CoCuP4 (P-1)

CoCuP4 was modelled from CoCuAs4 (P-1; itself made from NiP2 by substitution) by replacing As by P.

How was it computed?
PBE: plane-wave DFT (VASP), gave the structure
MACE-MPA-0: machine-learned potential, relaxed for itself

Computing times, on virtual CPUs of a shared server
Method | k-points | One run
PBE (VASP) | 12×8×7 | 3.7 min on 2 CPUs
MACE-MPA-0 | n/a | under 1 s on 1 CPU
One run is the wall time to compute the 6-atom cell from scratch, at fixed geometry with those k-points, plus any analysis of its bands, orbitals and charges, which differs between methods.

The density of states is a broadened average over interpolated bands, and can be 20% or more from the value at the Fermi level itself. The properties listed below are for a state with no moment on Co. The formation energy's elemental references include orthorhombic P.

What does the calculation predict?
Property | Method and value
Formation energy (eV/atom) | PBE gives −0.227, MACE-MPA-0 gives −0.206
Volume per atom (Å³) | PBE gives 14.66, MACE-MPA-0 gives 14.50
Bulk modulus (GPa) | MACE-MPA-0 gives 120
Density of states within 0.4 eV of E_F (states/eV per atom) | PBE gives 0.22

It has no band gap in PBE, and the states at the Fermi level are mainly Co d and P p.

What is known of its stability?
At 0 K, MACE-MPA-0 finds it unstable, with imaginary vibration in a supercell of 24 atoms (down to 66i cm⁻¹).

Where are the atoms?
data_CoCuP4
_symmetry_space_group_name_H-M 'P-1'
_symmetry_Int_Tables_number 2
_cell_length_a 3.375
_cell_length_b 4.854
_cell_length_c 5.667
_cell_angle_alpha 79.8
_cell_angle_beta 74.33
_cell_angle_gamma 85.9
loop_
_atom_site_label
_atom_site_fract_x
_atom_site_fract_y
_atom_site_fract_z
Co1 0.5 0 0.5
Cu1 0 0.5 0
P1 0.2961 0.1012 0.8808
P2 0.0273 0.3201 0.4001